Relaxed structures: SrMg4La5

In SrMg4La5, one La atom in 20 (8-fold site) was replaced by Ca, Y or Zr. All runs used one cell of 40 atoms, in which the atoms and the lattice relaxed.

SrMg4La5 (P4/mmm), relaxed in r2SCAN:
{"group": "P4/mmm", "cell": {"a": 4.015, "c": 21.424}, "sites": [["La", "1d", 0.5, 0.5, 0.5], ["La", "2h", 0.5, 0.5, 0.1378], ["La", "2h", 0.5, 0.5, 0.3152], ["Mg", "2g", 0, 0, 0.2258], ["Mg", "2g", 0, 0, 0.4074], ["Sr", "1a", 0, 0, 0]]}

SrMg4La5 (P4/mmm), relaxed in PBEsol:
{"group": "P4/mmm", "cell": {"a": 3.924, "c": 21.059}, "sites": [["La", "1d", 0.5, 0.5, 0.5], ["La", "2h", 0.5, 0.5, 0.1344], ["La", "2h", 0.5, 0.5, 0.3145], ["Mg", "2g", 0, 0, 0.224], ["Mg", "2g", 0, 0, 0.4069], ["Sr", "1a", 0, 0, 0]]}

SrMg4La5 (P4/mmm), relaxed in HSE06:
{"group": "P4/mmm", "cell": {"a": 4.016, "c": 21.518}, "sites": [["La", "1d", 0.5, 0.5, 0.5], ["La", "2h", 0.5, 0.5, 0.1392], ["La", "2h", 0.5, 0.5, 0.3153], ["Mg", "2g", 0, 0, 0.2262], ["Mg", "2g", 0, 0, 0.4078], ["Sr", "1a", 0, 0, 0]]}

SrMg4La5 (P4/mmm), relaxed in HSE12s:
{"group": "P4/mmm", "cell": {"a": 4.028, "c": 21.558}, "sites": [["La", "1d", 0.5, 0.5, 0.5], ["La", "2h", 0.5, 0.5, 0.1388], ["La", "2h", 0.5, 0.5, 0.3156], ["Mg", "2g", 0, 0, 0.2264], ["Mg", "2g", 0, 0, 0.4078], ["Sr", "1a", 0, 0, 0]]}

Ca substituting for La (8-fold site) in SrMg4La5 (P4/mmm), 1 in 20, relaxed in r2SCAN:
{"group": "I4/mmm", "cell": {"a": 8.037, "c": 42.842}, "sites": [["Ca", "2b", 0, 0, 0.5], ["La", "2a", 0, 0, 0], ["La", "4c", 0, 0.5, 0], ["La", "4e", 0, 0, 0.0923], ["La", "4e", 0, 0, 0.1808], ["La", "4e", 0, 0, 0.3192], ["La", "4e", 0, 0, 0.4077], ["La", "8g", 0, 0.5, 0.0927], ["La", "8g", 0, 0.5, 0.1811], ["Mg", "16m", 0.2488, 0.2488, 0.4539], ["Mg", "16m", 0.2495, 0.2495, 0.1371], ["Sr", "8f", 0.25, 0.25, 0.25]]}

Ca substituting for La (8-fold site) in SrMg4La5 (P4/mmm), 1 in 20, relaxed in PBEsol:
{"group": "I4/mmm", "cell": {"a": 7.857, "c": 42.077}, "sites": [["Ca", "2b", 0, 0, 0.5], ["La", "2a", 0, 0, 0], ["La", "4c", 0, 0.5, 0], ["La", "4e", 0, 0, 0.0928], ["La", "4e", 0, 0, 0.1827], ["La", "4e", 0, 0, 0.3172], ["La", "4e", 0, 0, 0.4074], ["La", "8g", 0, 0.5, 0.093], ["La", "8g", 0, 0.5, 0.1829], ["Mg", "16m", 0.2495, 0.2495, 0.4536], ["Mg", "16m", 0.25, 0.25, 0.138], ["Sr", "8f", 0.25, 0.25, 0.25]]}

Ca substituting for La (8-fold site) in SrMg4La5 (P4/mmm), 1 in 20, relaxed in HSE06:
{"group": "I4/mmm", "cell": {"a": 8.04, "c": 43.084}, "sites": [["Ca", "2b", 0, 0, 0.5], ["La", "2a", 0, 0, 0], ["La", "4c", 0, 0.5, 0], ["La", "4e", 0, 0, 0.0928], ["La", "4e", 0, 0, 0.1802], ["La", "4e", 0, 0, 0.32], ["La", "4e", 0, 0, 0.4079], ["La", "8g", 0, 0.5, 0.0929], ["La", "8g", 0, 0.5, 0.1804], ["Mg", "16m", 0.249, 0.249, 0.0464], ["Mg", "16m", 0.2494, 0.2494, 0.1368], ["Sr", "8f", 0.25, 0.25, 0.25]]}

Ca substituting for La (8-fold site) in SrMg4La5 (P4/mmm), 1 in 20, relaxed in HSE12s:
{"group": "I4/mmm", "cell": {"a": 8.059, "c": 43.171}, "sites": [["Ca", "2b", 0, 0, 0.5], ["La", "2a", 0, 0, 0], ["La", "4c", 0, 0.5, 0], ["La", "4e", 0, 0, 0.0924], ["La", "4e", 0, 0, 0.1804], ["La", "4e", 0, 0, 0.3198], ["La", "4e", 0, 0, 0.4081], ["La", "8g", 0, 0.5, 0.0926], ["La", "8g", 0, 0.5, 0.1807], ["Mg", "16m", 0.2495, 0.2495, 0.1367], ["Mg", "16m", 0.2495, 0.2495, 0.0462], ["Sr", "8f", 0.25, 0.25, 0.25]]}

Y substituting for La (8-fold site) in SrMg4La5 (P4/mmm), 1 in 20, relaxed in r2SCAN:
{"group": "I4/mmm", "cell": {"a": 8.025, "c": 42.649}, "sites": [["La", "2a", 0, 0, 0], ["La", "4c", 0, 0.5, 0], ["La", "4e", 0, 0, 0.09], ["La", "4e", 0, 0, 0.181], ["La", "4e", 0, 0, 0.3199], ["La", "4e", 0, 0, 0.4078], ["La", "8g", 0, 0.5, 0.0919], ["La", "8g", 0, 0.5, 0.1808], ["Mg", "16m", 0.2426, 0.2426, 0.4551], ["Mg", "16m", 0.2473, 0.2473, 0.1365], ["Sr", "8f", 0.25, 0.25, 0.25], ["Y", "2b", 0, 0, 0.5]]}

Y substituting for La (8-fold site) in SrMg4La5 (P4/mmm), 1 in 20, relaxed in PBEsol:
{"group": "I4/mmm", "cell": {"a": 7.84, "c": 41.972}, "sites": [["La", "2a", 0, 0, 0], ["La", "4c", 0, 0.5, 0], ["La", "4e", 0, 0, 0.0909], ["La", "4e", 0, 0, 0.1827], ["La", "4e", 0, 0, 0.3179], ["La", "4e", 0, 0, 0.4076], ["La", "8g", 0, 0.5, 0.0923], ["La", "8g", 0, 0.5, 0.1825], ["Mg", "16m", 0.2446, 0.2446, 0.4546], ["Mg", "16m", 0.2484, 0.2484, 0.1375], ["Sr", "8f", 0.25, 0.25, 0.25], ["Y", "2b", 0, 0, 0.5]]}

Y substituting for La (8-fold site) in SrMg4La5 (P4/mmm), 1 in 20, relaxed in HSE06:
{"group": "I4/mmm", "cell": {"a": 8.027, "c": 42.835}, "sites": [["La", "2a", 0, 0, 0], ["La", "4c", 0, 0.5, 0], ["La", "4e", 0, 0, 0.0907], ["La", "4e", 0, 0, 0.18], ["La", "4e", 0, 0, 0.3202], ["La", "4e", 0, 0, 0.4085], ["La", "8g", 0, 0.5, 0.0919], ["La", "8g", 0, 0.5, 0.1802], ["Mg", "16m", 0.2441, 0.2441, 0.4551], ["Mg", "16m", 0.2489, 0.2489, 0.1363], ["Sr", "8f", 0.25, 0.25, 0.25], ["Y", "2b", 0, 0, 0.5]]}

Y substituting for La (8-fold site) in SrMg4La5 (P4/mmm), 1 in 20, relaxed in HSE12s:
{"group": "I4/mmm", "cell": {"a": 8.048, "c": 42.966}, "sites": [["La", "2a", 0, 0, 0], ["La", "4c", 0, 0.5, 0], ["La", "4e", 0, 0, 0.0904], ["La", "4e", 0, 0, 0.1802], ["La", "4e", 0, 0, 0.3201], ["La", "4e", 0, 0, 0.4087], ["La", "8g", 0, 0.5, 0.0917], ["La", "8g", 0, 0.5, 0.1803], ["Mg", "16m", 0.2439, 0.2439, 0.4552], ["Mg", "16m", 0.2487, 0.2487, 0.1362], ["Sr", "8f", 0.25, 0.25, 0.25], ["Y", "2b", 0, 0, 0.5]]}

Zr substituting for La (8-fold site) in SrMg4La5 (P4/mmm), 1 in 20, relaxed in r2SCAN:
{"group": "I4/mmm", "cell": {"a": 8.0, "c": 42.435}, "sites": [["La", "2a", 0, 0, 0], ["La", "4c", 0, 0.5, 0], ["La", "4e", 0, 0, 0.0861], ["La", "4e", 0, 0, 0.1807], ["La", "4e", 0, 0, 0.3214], ["La", "4e", 0, 0, 0.4078], ["La", "8g", 0, 0.5, 0.091], ["La", "8g", 0, 0.5, 0.1803], ["Mg", "16m", 0.2306, 0.2306, 0.4573], ["Mg", "16m", 0.2438, 0.2438, 0.1356], ["Sr", "8f", 0.25, 0.25, 0.25], ["Zr", "2b", 0, 0, 0.5]]}

Zr substituting for La (8-fold site) in SrMg4La5 (P4/mmm), 1 in 20, relaxed in PBEsol:
{"group": "I4/mmm", "cell": {"a": 7.82, "c": 41.731}, "sites": [["La", "2a", 0, 0, 0], ["La", "4c", 0, 0.5, 0], ["La", "4e", 0, 0, 0.0876], ["La", "4e", 0, 0, 0.1826], ["La", "4e", 0, 0, 0.3191], ["La", "4e", 0, 0, 0.4078], ["La", "8g", 0, 0.5, 0.0913], ["La", "8g", 0, 0.5, 0.1821], ["Mg", "16m", 0.2339, 0.2339, 0.4567], ["Mg", "16m", 0.2454, 0.2454, 0.1366], ["Sr", "8f", 0.25, 0.25, 0.25], ["Zr", "2b", 0, 0, 0.5]]}

Zr substituting for La (8-fold site) in SrMg4La5 (P4/mmm), 1 in 20, relaxed in HSE06:
{"group": "I4/mmm", "cell": {"a": 8.012, "c": 42.519}, "sites": [["La", "2a", 0, 0, 0], ["La", "4c", 0, 0.5, 0], ["La", "4e", 0, 0, 0.0875], ["La", "4e", 0, 0, 0.1792], ["La", "4e", 0, 0, 0.3209], ["La", "4e", 0, 0, 0.4089], ["La", "8g", 0, 0.5, 0.091], ["La", "8g", 0, 0.5, 0.1797], ["Mg", "16m", 0.2317, 0.2317, 0.4575], ["Mg", "16m", 0.2477, 0.2477, 0.1355], ["Sr", "8f", 0.25, 0.25, 0.25], ["Zr", "2b", 0, 0, 0.5]]}

Zr substituting for La (8-fold site) in SrMg4La5 (P4/mmm), 1 in 20, relaxed in HSE12s:
{"group": "I4/mmm", "cell": {"a": 8.028, "c": 42.654}, "sites": [["La", "2a", 0, 0, 0], ["La", "4c", 0, 0.5, 0], ["La", "4e", 0, 0, 0.0873], ["La", "4e", 0, 0, 0.1793], ["La", "4e", 0, 0, 0.3208], ["La", "4e", 0, 0, 0.4091], ["La", "8g", 0, 0.5, 0.0908], ["La", "8g", 0, 0.5, 0.1798], ["Mg", "16m", 0.2318, 0.2318, 0.4575], ["Mg", "16m", 0.2476, 0.2476, 0.1354], ["Sr", "8f", 0.25, 0.25, 0.25], ["Zr", "2b", 0, 0, 0.5]]}
